Na2AgTiF7 (Cm)

Na2AgTiF7 was derived from Ag3TiF7 (R3m) by replacing 66.7% of the Ag by Na in an ordered pattern.

Method
Our DFT code relaxed the cell in PBEsol, with our DFT code's soft PAW datasets, plane waves to 420 eV, Gaussian smearing of 0.02 eV. That geometry also served for G0W0@r2SCAN (VASP) and the hybrid DD-RSH-CAM (VASP).

Computing times, on virtual CPUs of a shared AMD EPYC server
Method | k-points | One run
PBEsol (our DFT code) | 5×5×5 | 42 s on 1 CPU
DD-RSH-CAM (VASP) | 3×3×3 | not given
HSE06 (VASP) | 3×3×3 | not given
G0W0@r2SCAN (VASP) | 3×3×3 | not given
evGW@r2SCAN (VASP) | 2×2×2 | not given
G0W0+BSE (VASP) | 5×5×5 | not given
One run is the wall time to compute the 11-atom cell from scratch, at fixed geometry with those k-points, plus any analysis of its bands, orbitals and charges, which differs between methods. One run of DD-RSH-CAM (VASP) leaves out the run for its permittivity. The time of a method with +BSE in its name includes its semilocal bands and screening, but not the run whose gap it borrows.

A machine-learned potential finds that this structure, once disturbed, distorts and gains at least 12 meV per atom. The G0W0@r2SCAN gap is rough, as its basis and k-mesh aren't fully converged. DD-RSH-CAM is a range-separated dielectric-dependent hybrid on PBE, with full exact exchange at short range and a share 1/ε∞ at long range. Its range is here the published mean, and isn't fitted. By the cell's electronic permittivity in r2SCAN, 1/ε∞ is 40.3%.

Properties
Property | Method and value
Band gap (eV) | PBEsol gives 2.30, G0W0@r2SCAN gives 5.83, DD-RSH-CAM gives 7.94
Formation energy (eV/atom) | PBEsol gives −2.698
Volume per atom (Å³) | PBEsol gives 13.20
Mean static permittivity | PBEsol gives 11.8
Bulk modulus (GPa) | PBEsol gives 36

In PBEsol the gap is nearly direct; the valence edge is mainly Ag d and F p; the conduction edge is mainly Ti d. evGW@r2SCAN tends to overestimate gaps. The self-consistent evGW@r2SCAN in the program VASP gives a band gap of 7.73 eV. r2SCAN in our DFT code has no result, as it relaxes the crystal to another structure. Excitons were added by the Bethe-Salpeter equation (G0W0+BSE, in VASP), on r2SCAN bands moved rigidly to the gap of G0W0@r2SCAN. In tests, such excitons' binding energies lay 10 to 90% above those of published calculations. The ions are held still. In a polar crystal their screening weakens the real binding, at times severalfold if it is well under 1 eV. The equation's k-mesh and limited bands can put its refractive index 5% off, or 10% near the absorption edge. Too narrow a borrowed gap puts the excitons too low by as much, and an index too high. In G0W0+BSE, the lowest direct exciton's binding energy is 1.91 eV, the lowest bright exciton's energy is 4.26 eV and the mean refractive index at 589 nm is 1.55. The binding energy counts from the smallest direct gap, and that exciton is dark or weak.

Stability
At 0 K, PBEsol finds no imaginary vibration at the zone centre.

Structure
The crystal is monoclinic, Cm (No. 8), with a = 7.517 Å, b = 7.475 Å, c = 5.183 Å, β = 94.5°. Its sites are F 2a (0.426, 0, 0.577), 2a (0.883, 0, 0.510), 4b (0.206, 0.330, 0.122), 2a (0.423, 0, 0.121), 4b (0.149, 0.280, 0.573); Ti 2a (0.632, 0, 0.372); Ag 2a (0.149, 0, 0.320); Na 4b (0.412, 0.242, 0.832).